Relaxed structures: Ag3PSe4

In Ag3PSe4, one P atom in 4 was replaced by Al or Ti. All runs used one cell of 32 atoms, in which the atoms and the lattice relaxed.

Al substituting for P in Ag3PSe4 (Pmn21), 1 in 4, relaxed in r2SCAN:
32
Lattice="0 -7.4014 6.7214 0 7.3381 6.6532 -7.9479 0.0316 -6.6873" pbc="T T T"
Ag -6.335 -1.982 -2.773
Se -4.048 0.481 -0.874
Se -5.737 4.694 -0.479
Se -5.777 -2.649 -0.322
P -3.957 -1.477 0.235
Ag -2.41 1.998 0.425
Ag -5.538 -5.372 0.459
Ag -5.637 2.036 0.493
Se -4.05 6.035 2.437
Se -3.898 -1.334 2.471
Se 0 -0.662 2.492
Se -6.075 -4.684 2.897
Ag -4 1.242 2.931
Se -1.873 2.686 2.863
Ag -3.948 -6.128 2.965
Se -6.181 2.645 3.022
Se -1.767 -4.724 3.057
Al 0 1.435 3.612
Ag -1.73 5.207 3.643
Ag -6.218 -2.163 3.677
Ag -1.613 -2.014 3.914
Se -3.9 0.449 5.813
Se 0 -6.009 5.938
Se 0 1.45 5.991
Se -2.21 4.662 6.208
Ag 0 -1.125 6.347
Se -2.17 -2.681 6.365
Ag 0 6.12 6.453
P -3.991 -1.508 6.922
Ag -2.311 2.005 7.18
Se 0 -0.571 9.311
P 0 1.401 10.347

Al substituting for P in Ag3PSe4 (Pmn21), 1 in 4, relaxed in PBEsol:
32
Lattice="0 -7.3354 6.5988 0 7.2537 6.511 -7.8144 0.0409 -6.5549" pbc="T T T"
Ag -6.228 -1.967 -2.734
Se -3.979 0.497 -0.904
Se -5.652 4.606 -0.466
Se -5.713 -2.639 -0.305
P -3.894 -1.448 0.259
Ag -5.428 -5.29 0.438
Ag -2.387 2.005 0.394
Ag -5.498 2.038 0.479
Se 0 -0.696 2.376
Se -3.86 -1.321 2.516
Se -3.954 5.974 2.472
Se -1.847 2.674 2.808
Ag -3.888 -6.066 2.907
Se -5.967 -4.621 2.852
Ag -3.926 1.228 2.863
Se -1.767 -4.652 3.014
Se -6.047 2.642 2.97
Ag -6.193 -2.134 3.645
Al 0 1.374 3.552
Ag -1.621 5.16 3.601
Ag -1.586 -2.008 3.821
Se -3.835 0.457 5.651
Se 0 -5.984 5.892
Se 0 1.421 5.935
Se -2.162 4.565 6.089
Se -2.101 -2.68 6.25
Ag 0 -1.134 6.163
Ag 0 6.015 6.197
P -3.92 -1.489 6.814
Ag -2.317 1.997 7.034
Se 0 -0.588 9.038
P 0 1.367 10.145

Ti substituting for P in Ag3PSe4 (Pmn21), 1 in 4, relaxed in r2SCAN:
32
Lattice="0 -7.3372 6.6798 0 7.3718 6.717 -7.9698 -0.0173 -6.6984" pbc="T T T"
Ag -6.315 -2.053 -2.852
Se -4.03 0.498 -0.84
Se -5.709 4.653 -0.424
Se -5.849 -2.596 -0.336
P -3.996 -1.474 0.235
Ag -5.579 -5.288 0.402
Ag -2.391 2.067 0.42
Ag -5.615 2.003 0.573
Se -3.937 -1.357 2.459
Se 0 -0.655 2.455
Se -4.033 5.998 2.477
Se -6.083 -4.641 2.879
Se -1.887 2.713 2.897
Ag -3.972 -6.146 2.968
Se -1.779 -4.712 3.049
Ag -3.998 1.208 2.986
Se -6.191 2.642 3.067
Ti 0 1.445 3.618
Ag -6.273 -2.09 3.746
Ag -1.655 -2.035 3.846
Ag -1.696 5.264 3.765
Se 0 -6.027 5.899
Se -3.94 0.515 5.858
Se 0 1.629 6.029
Ag 0 -0.941 6.059
Se -2.26 4.67 6.274
Se -2.121 -2.579 6.363
Ag 0 6.058 6.469
P -3.973 -1.457 6.933
Ag -2.355 2.021 7.272
Se 0 -0.484 9.284
P 0 1.446 10.38

Ti substituting for P in Ag3PSe4 (Pmn21), 1 in 4, relaxed in PBEsol:
32
Lattice="0 -7.2545 6.5479 0 7.2938 6.5899 -7.8203 -0.0196 -6.5689" pbc="T T T"
Ag -6.209 -2.046 -2.807
Se -3.948 0.515 -0.863
Se -5.617 4.562 -0.414
Se -5.792 -2.576 -0.31
P -3.927 -1.452 0.248
Ag -5.464 -5.209 0.383
Ag -2.356 2.066 0.404
Ag -5.465 2.005 0.565
Se 0 -0.685 2.338
Se -3.883 -1.353 2.491
Se -3.938 5.921 2.512
Se -5.986 -4.569 2.824
Se -1.834 2.705 2.845
Ag -3.935 -6.086 2.901
Ag -3.885 1.189 2.922
Se -1.792 -4.641 3.005
Se -6.028 2.633 3.026
Ti 0 1.375 3.565
Ag -6.229 -2.06 3.689
Ag -1.592 5.214 3.71
Ag -1.611 -2.026 3.762
Se -3.872 0.534 5.706
Se 0 -5.98 5.845
Ag 0 -0.887 5.87
Se 0 1.641 5.967
Se -2.204 4.582 6.155
Se -2.029 -2.556 6.259
Ag 0 5.971 6.254
P -3.893 -1.432 6.817
Ag -2.355 2.024 7.133
Se 0 -0.475 9.017
P 0 1.432 10.184
